Relaxed structures: La2Rh3ZnP4

One point defect at a time was put into La2Rh3ZnP4: P vacancy (site 2 of 3); Rh vacancy (5-fold site). The perfect cell has 30 atoms. Its lattice was held, and the atoms relaxed.

La2Rh3ZnP4 (P-4m2), relaxed in r2SCAN:
{"group": "P-4m2", "cell": {"a": 4.226, "c": 9.662}, "sites": [["La", "2g", 0, 0.5, 0.7415], ["P", "1c", 0.5, 0.5, 0.5], ["P", "1d", 0, 0, 0.5], ["P", "2g", 0, 0.5, 0.1396], ["Rh", "1a", 0, 0, 0], ["Rh", "2g", 0, 0.5, 0.3922], ["Zn", "1b", 0.5, 0.5, 0]]}

La2Rh3ZnP4 (P-4m2), relaxed in PBEsol:
{"group": "P-4m2", "cell": {"a": 4.181, "c": 9.585}, "sites": [["La", "2g", 0, 0.5, 0.742], ["P", "1c", 0.5, 0.5, 0.5], ["P", "1d", 0, 0, 0.5], ["P", "2g", 0, 0.5, 0.1398], ["Rh", "1a", 0, 0, 0], ["Rh", "2g", 0, 0.5, 0.3899], ["Zn", "1b", 0.5, 0.5, 0]]}

A neutral P vacancy (site 2 of 3) in La2Rh3ZnP4 (P-4m2), 30-atom cell, relaxed in r2SCAN:
{"group": "C222", "cell": {"a": 5.977, "b": 17.931, "c": 9.662}, "sites": [["La", "4k", 0.25, 0.25, 0.7416], ["La", "8l", 0.2455, 0.4151, 0.2594], ["P", "2c", 0, 0.5, 0.5], ["P", "4h", 0, 0.162, 0.5], ["P", "4h", 0, 0.3344, 0.5], ["P", "4k", 0.25, 0.25, 0.1372], ["P", "8l", 0.2444, 0.0817, 0.8552], ["Rh", "2a", 0, 0, 0], ["Rh", "4g", 0, 0.3448, 0], ["Rh", "4k", 0.25, 0.25, 0.3936], ["Rh", "8l", 0.2475, 0.0803, 0.6074], ["Zn", "2b", 0, 0.5, 0], ["Zn", "4g", 0, 0.1631, 0]]}

A neutral P vacancy (site 2 of 3) in La2Rh3ZnP4 (P-4m2), 30-atom cell, relaxed in PBEsol:
{"group": "C222", "cell": {"a": 5.913, "b": 17.738, "c": 9.585}, "sites": [["La", "4k", 0.25, 0.25, 0.7406], ["La", "8l", 0.2455, 0.4155, 0.2579], ["P", "2c", 0, 0.5, 0.5], ["P", "4h", 0, 0.1629, 0.5], ["P", "4h", 0, 0.3356, 0.5], ["P", "4k", 0.25, 0.25, 0.1392], ["P", "8l", 0.248, 0.0823, 0.856], ["Rh", "2a", 0, 0, 0], ["Rh", "4g", 0, 0.3371, 0], ["Rh", "4k", 0.25, 0.25, 0.3915], ["Rh", "8l", 0.2437, 0.0794, 0.6079], ["Zn", "2b", 0, 0.5, 0], ["Zn", "4g", 0, 0.1649, 0]]}

A neutral Rh vacancy (5-fold site) in La2Rh3ZnP4 (P-4m2), 30-atom cell, relaxed in r2SCAN:
29
Lattice="4.2263 4.2263 0 -8.4526 4.2263 0 0 0 9.6623" pbc="T T T"
Zn -2.21 2.134 0.018
Rh 0.038 4.526 0.001
Zn -6.242 6.318 0.018
Rh -4.264 8.153 0.001
P 2.113 4.226 1.344
P -6.34 4.234 1.359
P -2.113 4.219 1.359
La 0 2.113 2.41
La -4.237 2.135 2.509
La -4.216 6.318 2.509
Rh -6.342 4.233 3.81
Rh -2.111 4.219 3.81
Rh 2.113 4.226 3.753
P -2.143 2.091 4.848
P -4.226 4.226 4.844
P 0.024 4.298 4.822
P -2.113 6.339 4.841
P -6.31 6.361 4.848
P -4.25 8.381 4.822
Rh -4.249 2.144 5.887
Rh -4.203 6.309 5.887
La -2.01 4.151 7.123
La 2.113 4.226 7.114
La -6.443 4.302 7.123
P -4.295 2.232 8.261
P -4.157 6.221 8.261
P 0 2.113 8.535
Rh -4.226 4.226 9.625
Zn -2.113 6.339 9.635

A neutral Rh vacancy (5-fold site) in La2Rh3ZnP4 (P-4m2), 30-atom cell, relaxed in PBEsol:
29
Lattice="4.1809 4.1809 0 -8.3617 4.1809 0 0 0 9.5847" pbc="T T T"
Zn -2.169 2.098 0.006
Rh 0.028 4.377 0
Zn -6.192 6.263 0.006
Rh -4.209 8.165 0
P -6.273 4.19 1.349
P -2.088 4.172 1.349
P 2.09 4.181 1.334
La 0 2.09 2.4
La -4.188 2.105 2.484
La -4.174 6.256 2.484
Rh 2.09 4.181 3.709
Rh -6.28 4.193 3.756
Rh -2.082 4.169 3.756
P -2.095 2.07 4.818
P 2.095 2.111 4.818
P -4.181 4.181 4.797
P 0.022 4.217 4.799
P -2.09 6.271 4.795
P -4.202 8.325 4.799
Rh -4.2 2.113 5.85
Rh -4.161 6.248 5.85
La -2.007 4.111 7.076
La 2.09 4.181 7.064
La -6.355 4.25 7.076
P -4.237 2.179 8.209
P -4.125 6.182 8.209
P 0 2.09 8.411
Rh -4.181 4.181 9.569
Zn -2.09 6.271 9.568
